Relaxed structures: Hf3ZrN3

In Hf3ZrN3, one N atom in 12 (site 3 of 3) was replaced by B, C or As. All runs used one cell of 28 atoms, in which the atoms and the lattice relaxed.

Hf3ZrN3 (R3m), relaxed in BEEF-vdW (VASP):
{"group": "R3m", "cell": {"a": 3.213, "c": 31.778}, "sites": [["Hf", "3a", 0, 0, 0.3748], ["Hf", "3a", 0, 0, 0.6258], ["Hf", "3a", 0, 0, 0.7911], ["N", "3a", 0, 0, 0.0025], ["N", "3a", 0, 0, 0.4985], ["N", "3a", 0, 0, 0.9162], ["Zr", "3a", 0, 0, 0.2061]]}

Hf3ZrN3 (R3m), relaxed in r2SCAN+rVV10 (our DFT code):
{"group": "R3m", "cell": {"a": 3.197, "c": 31.565}, "sites": [["Hf", "3a", 0, 0, 0.3747], ["Hf", "3a", 0, 0, 0.6258], ["Hf", "3a", 0, 0, 0.7911], ["N", "3a", 0, 0, 0.0025], ["N", "3a", 0, 0, 0.4988], ["N", "3a", 0, 0, 0.9159], ["Zr", "3a", 0, 0, 0.2062]]}

Hf3ZrN3 (R3m), relaxed in HSE06 (our DFT code):
{"group": "R3m", "cell": {"a": 3.205, "c": 31.539}, "sites": [["Hf", "3a", 0, 0, 0.2083], ["Hf", "3a", 0, 0, 0.3744], ["Hf", "3a", 0, 0, 0.6257], ["N", "3a", 0, 0, 0.0842], ["N", "3a", 0, 0, 0.5009], ["N", "3a", 0, 0, 0.9977], ["Zr", "3a", 0, 0, 0.7938]]}

B substituting for N (site 3 of 3) in Hf3ZrN3 (R3m), 1 in 12, relaxed in r2SCAN (our DFT code):
{"group": "R3m", "cell": {"a": 6.451, "c": 31.66}, "sites": [["B", "3a", 0, 0, 0.0834], ["Hf", "3a", 0, 0, 0.2086], ["Hf", "3a", 0, 0, 0.3742], ["Hf", "3a", 0, 0, 0.6268], ["Hf", "9b", 0.0008, 0.5004, 0.6252], ["Hf", "9b", 0.0052, 0.5026, 0.3744], ["Hf", "9b", 0.1675, 0.335, 0.5423], ["N", "3a", 0, 0, 0.5037], ["N", "3a", 0, 0, 0.9963], ["N", "9b", 0.0018, 0.5009, 0.5015], ["N", "9b", 0.0074, 0.5037, 0.9971], ["N", "9b", 0.1674, 0.3348, 0.4172], ["Zr", "3a", 0, 0, 0.7943], ["Zr", "9b", 0.0003, 0.5001, 0.7932]]}

B substituting for N (site 3 of 3) in Hf3ZrN3 (R3m), 1 in 12, relaxed in PBEsol (our DFT code):
{"group": "R3m", "cell": {"a": 6.408, "c": 31.435}, "sites": [["B", "3a", 0, 0, 0.9168], ["Hf", "3a", 0, 0, 0.3734], ["Hf", "3a", 0, 0, 0.6257], ["Hf", "3a", 0, 0, 0.7918], ["Hf", "9b", 0.0013, 0.5007, 0.7913], ["Hf", "9b", 0.1671, 0.3341, 0.708], ["Hf", "9b", 0.1694, 0.3388, 0.959], ["N", "3a", 0, 0, 0.0033], ["N", "3a", 0, 0, 0.4963], ["N", "9b", 0.0017, 0.5008, 0.9163], ["N", "9b", 0.1676, 0.3351, 0.8316], ["N", "9b", 0.1701, 0.3402, 0.3362], ["Zr", "3a", 0, 0, 0.2059], ["Zr", "9b", 0.0013, 0.5006, 0.2066]]}

B substituting for N (site 3 of 3) in Hf3ZrN3 (R3m), 1 in 12, relaxed in BEEF-vdW (VASP):
{"group": "R3m", "cell": {"a": 6.466, "c": 31.794}, "sites": [["B", "3a", 0, 0, 0.9166], ["Hf", "3a", 0, 0, 0.3736], ["Hf", "3a", 0, 0, 0.6258], ["Hf", "3a", 0, 0, 0.7913], ["Hf", "9b", 0.0015, 0.5007, 0.7909], ["Hf", "9b", 0.167, 0.334, 0.7083], ["Hf", "9b", 0.1692, 0.3384, 0.9589], ["N", "3a", 0, 0, 0.0035], ["N", "3a", 0, 0, 0.4962], ["N", "9b", 0.0017, 0.5009, 0.9164], ["N", "9b", 0.1675, 0.335, 0.8316], ["N", "9b", 0.1703, 0.3406, 0.3362], ["Zr", "3a", 0, 0, 0.2057], ["Zr", "9b", 0.1667, 0.3334, 0.5401]]}

B substituting for N (site 3 of 3) in Hf3ZrN3 (R3m), 1 in 12, relaxed in r2SCAN+rVV10 (our DFT code):
{"group": "R3m", "cell": {"a": 6.434, "c": 31.589}, "sites": [["B", "3a", 0, 0, 0.0833], ["Hf", "3a", 0, 0, 0.2087], ["Hf", "3a", 0, 0, 0.3742], ["Hf", "3a", 0, 0, 0.6267], ["Hf", "9b", 0.0006, 0.5003, 0.6251], ["Hf", "9b", 0.0053, 0.5026, 0.3744], ["Hf", "9b", 0.1675, 0.3351, 0.5424], ["N", "3a", 0, 0, 0.5037], ["N", "3a", 0, 0, 0.9964], ["N", "9b", 0.0018, 0.5009, 0.5015], ["N", "9b", 0.0074, 0.5037, 0.9971], ["N", "9b", 0.1674, 0.3349, 0.4172], ["Zr", "3a", 0, 0, 0.7942], ["Zr", "9b", 0.0001, 0.5, 0.7932]]}

B substituting for N (site 3 of 3) in Hf3ZrN3 (R3m), 1 in 12, relaxed in HSE06 (our DFT code):
{"group": "R3m", "cell": {"a": 6.455, "c": 31.539}, "sites": [["B", "3a", 0, 0, 0.9163], ["Hf", "3a", 0, 0, 0.3722], ["Hf", "3a", 0, 0, 0.6256], ["Hf", "3a", 0, 0, 0.7919], ["Hf", "9b", 0.004, 0.502, 0.7917], ["Hf", "9b", 0.1669, 0.3339, 0.7079], ["Hf", "9b", 0.1694, 0.3388, 0.9588], ["N", "3a", 0, 0, 0.0034], ["N", "3a", 0, 0, 0.4959], ["N", "9b", 0.0015, 0.5008, 0.9161], ["N", "9b", 0.167, 0.3341, 0.8323], ["N", "9b", 0.1707, 0.3414, 0.3361], ["Zr", "3a", 0, 0, 0.2057], ["Zr", "9b", 0.1669, 0.3339, 0.5401]]}

C substituting for N (site 3 of 3) in Hf3ZrN3 (R3m), 1 in 12, relaxed in r2SCAN (our DFT code):
{"group": "R3m", "cell": {"a": 6.424, "c": 31.671}, "sites": [["C", "3a", 0, 0, 0.9161], ["Hf", "3a", 0, 0, 0.3741], ["Hf", "3a", 0, 0, 0.626], ["Hf", "3a", 0, 0, 0.7911], ["Hf", "9b", 0.0007, 0.5003, 0.7911], ["Hf", "9b", 0.1667, 0.3335, 0.708], ["Hf", "9b", 0.1667, 0.3335, 0.9588], ["N", "3a", 0, 0, 0.0033], ["N", "3a", 0, 0, 0.498], ["N", "9b", 0.0009, 0.5005, 0.9161], ["N", "9b", 0.1668, 0.3335, 0.832], ["N", "9b", 0.1681, 0.3363, 0.3359], ["Zr", "3a", 0, 0, 0.2058], ["Zr", "9b", 0.1677, 0.3353, 0.54]]}

C substituting for N (site 3 of 3) in Hf3ZrN3 (R3m), 1 in 12, relaxed in PBEsol (our DFT code):
{"group": "R3m", "cell": {"a": 6.382, "c": 31.443}, "sites": [["C", "3a", 0, 0, 0.9163], ["Hf", "3a", 0, 0, 0.374], ["Hf", "3a", 0, 0, 0.6259], ["Hf", "3a", 0, 0, 0.7914], ["Hf", "9b", 0.0007, 0.5004, 0.7914], ["Hf", "9b", 0.1667, 0.3334, 0.7079], ["Hf", "9b", 0.1669, 0.3337, 0.9588], ["N", "3a", 0, 0, 0.0031], ["N", "3a", 0, 0, 0.4977], ["N", "9b", 0.001, 0.5005, 0.9163], ["N", "9b", 0.1667, 0.3334, 0.8317], ["N", "9b", 0.1681, 0.3362, 0.3359], ["Zr", "3a", 0, 0, 0.2058], ["Zr", "9b", 0.1674, 0.3348, 0.54]]}

C substituting for N (site 3 of 3) in Hf3ZrN3 (R3m), 1 in 12, relaxed in BEEF-vdW (VASP):
{"group": "R3m", "cell": {"a": 6.439, "c": 31.798}, "sites": [["C", "3a", 0, 0, 0.0838], ["Hf", "3a", 0, 0, 0.209], ["Hf", "3a", 0, 0, 0.374], ["Hf", "3a", 0, 0, 0.6257], ["Hf", "9b", 0.0001, 0.5001, 0.6252], ["Hf", "9b", 0.1667, 0.3334, 0.7079], ["Hf", "9b", 0.167, 0.334, 0.5423], ["N", "3a", 0, 0, 0.5022], ["N", "3a", 0, 0, 0.9968], ["N", "9b", 0, 0.5, 0.5016], ["N", "9b", 0.0029, 0.5015, 0.9974], ["N", "9b", 0.1672, 0.3344, 0.4171], ["Zr", "3a", 0, 0, 0.7943], ["Zr", "9b", 0.0021, 0.5011, 0.7933]]}

C substituting for N (site 3 of 3) in Hf3ZrN3 (R3m), 1 in 12, relaxed in r2SCAN+rVV10 (our DFT code):
{"group": "R3m", "cell": {"a": 6.407, "c": 31.6}, "sites": [["C", "3a", 0, 0, 0.9161], ["Hf", "3a", 0, 0, 0.3742], ["Hf", "3a", 0, 0, 0.626], ["Hf", "3a", 0, 0, 0.791], ["Hf", "9b", 0.0007, 0.5003, 0.791], ["Hf", "9b", 0.1667, 0.3335, 0.7081], ["Hf", "9b", 0.1668, 0.3336, 0.9588], ["N", "3a", 0, 0, 0.0033], ["N", "3a", 0, 0, 0.498], ["N", "9b", 0.0009, 0.5005, 0.9161], ["N", "9b", 0.1668, 0.3335, 0.832], ["N", "9b", 0.1681, 0.3363, 0.3359], ["Zr", "3a", 0, 0, 0.2058], ["Zr", "9b", 0.1676, 0.3352, 0.54]]}

C substituting for N (site 3 of 3) in Hf3ZrN3 (R3m), 1 in 12, relaxed in HSE06 (our DFT code):
{"group": "R3m", "cell": {"a": 6.423, "c": 31.583}, "sites": [["C", "3a", 0, 0, 0.916], ["Hf", "3a", 0, 0, 0.3738], ["Hf", "3a", 0, 0, 0.6258], ["Hf", "3a", 0, 0, 0.7916], ["Hf", "9b", 0.0009, 0.5005, 0.7916], ["Hf", "9b", 0.1667, 0.3335, 0.7077], ["Hf", "9b", 0.1667, 0.3335, 0.9586], ["N", "3a", 0, 0, 0.0031], ["N", "3a", 0, 0, 0.4984], ["N", "9b", 0.0009, 0.5004, 0.9159], ["N", "9b", 0.1667, 0.3334, 0.8323], ["N", "9b", 0.1681, 0.3363, 0.3357], ["Zr", "3a", 0, 0, 0.2057], ["Zr", "9b", 0.1677, 0.3354, 0.54]]}

As substituting for N (site 3 of 3) in Hf3ZrN3 (R3m), 1 in 12, relaxed in r2SCAN (our DFT code):
{"group": "R3m", "cell": {"a": 6.518, "c": 32.029}, "sites": [["As", "3a", 0, 0, 0.9173], ["Hf", "3a", 0, 0, 0.3761], ["Hf", "3a", 0, 0, 0.6252], ["Hf", "3a", 0, 0, 0.7913], ["Hf", "9b", 0.0037, 0.5018, 0.7908], ["Hf", "9b", 0.1675, 0.3351, 0.708], ["Hf", "9b", 0.1796, 0.3591, 0.9626], ["N", "3a", 0, 0, 0.0068], ["N", "3a", 0, 0, 0.4933], ["N", "9b", 0.1671, 0.3342, 0.2497], ["N", "9b", 0.1676, 0.3353, 0.8306], ["N", "9b", 0.1708, 0.3416, 0.3373], ["Zr", "3a", 0, 0, 0.2062], ["Zr", "9b", 0.0194, 0.5097, 0.2022]]}

As substituting for N (site 3 of 3) in Hf3ZrN3 (R3m), 1 in 12, relaxed in PBEsol (our DFT code):
{"group": "R3m", "cell": {"a": 6.473, "c": 31.804}, "sites": [["As", "3a", 0, 0, 0.917], ["Hf", "3a", 0, 0, 0.3759], ["Hf", "3a", 0, 0, 0.6252], ["Hf", "3a", 0, 0, "19/24"], ["Hf", "9b", 0.0045, 0.5022, 0.791], ["Hf", "9b", 0.1674, 0.3348, 0.708], ["Hf", "9b", 0.1787, 0.3574, 0.9627], ["N", "3a", 0, 0, 0.0059], ["N", "3a", 0, 0, 0.4928], ["N", "9b", 0.1669, 0.3337, 0.25], ["N", "9b", 0.1675, 0.335, 0.8305], ["N", "9b", 0.1706, 0.3411, 0.3374], ["Zr", "3a", 0, 0, 0.2064], ["Zr", "9b", 0.0203, 0.5101, 0.2022]]}

As substituting for N (site 3 of 3) in Hf3ZrN3 (R3m), 1 in 12, relaxed in BEEF-vdW (VASP):
{"group": "R3m", "cell": {"a": 6.536, "c": 32.176}, "sites": [["As", "3a", 0, 0, 0.0829], ["Hf", "3a", 0, 0, 0.2088], ["Hf", "3a", 0, 0, 0.3749], ["Hf", "3a", 0, 0, 0.6237], ["Hf", "9b", 0.0016, 0.5008, 0.6252], ["Hf", "9b", 0.0254, 0.5127, 0.3705], ["Hf", "9b", 0.1688, 0.3376, 0.5427], ["N", "3a", 0, 0, 0.5073], ["N", "3a", 0, 0, 0.9935], ["N", "9b", 0.0007, 0.5003, 0.0832], ["N", "9b", 0.0019, 0.5009, 0.503], ["N", "9b", 0.0086, 0.5043, 0.9959], ["Zr", "3a", 0, 0, 0.7937], ["Zr", "9b", 0.1767, 0.3534, 0.1313]]}

As substituting for N (site 3 of 3) in Hf3ZrN3 (R3m), 1 in 12, relaxed in r2SCAN+rVV10 (our DFT code):
{"group": "R3m", "cell": {"a": 6.501, "c": 31.954}, "sites": [["As", "3a", 0, 0, 0.0827], ["Hf", "3a", 0, 0, 0.2088], ["Hf", "3a", 0, 0, 0.3748], ["Hf", "3a", 0, 0, 0.6239], ["Hf", "9b", 0.0017, 0.5009, 0.6253], ["Hf", "9b", 0.0255, 0.5128, 0.3707], ["Hf", "9b", 0.1685, 0.3371, 0.5426], ["N", "3a", 0, 0, 0.5068], ["N", "3a", 0, 0, 0.9934], ["N", "9b", 0.0008, 0.5004, 0.0836], ["N", "9b", 0.0019, 0.501, 0.5027], ["N", "9b", 0.0083, 0.5041, 0.996], ["Zr", "3a", 0, 0, 0.7938], ["Zr", "9b", 0.1763, 0.3527, 0.1311]]}

As substituting for N (site 3 of 3) in Hf3ZrN3 (R3m), 1 in 12, relaxed in HSE06 (our DFT code):
{"group": "R3m", "cell": {"a": 6.518, "c": 31.922}, "sites": [["As", "3a", 0, 0, 0.9171], ["Hf", "3a", 0, 0, 0.3759], ["Hf", "3a", 0, 0, 0.625], ["Hf", "3a", 0, 0, 0.7919], ["Hf", "9b", 0.0031, 0.5016, 0.7913], ["Hf", "9b", 0.1676, 0.3352, 0.7077], ["Hf", "9b", 0.1795, 0.359, 0.9624], ["N", "3a", 0, 0, 0.0065], ["N", "3a", 0, 0, 0.4939], ["N", "9b", 0.1672, 0.3344, 0.2495], ["N", "9b", 0.168, 0.336, 0.8309], ["N", "9b", 0.1708, 0.3415, 0.3372], ["Zr", "3a", 0, 0, 0.2063], ["Zr", "9b", 0.0193, 0.5096, 0.2021]]}
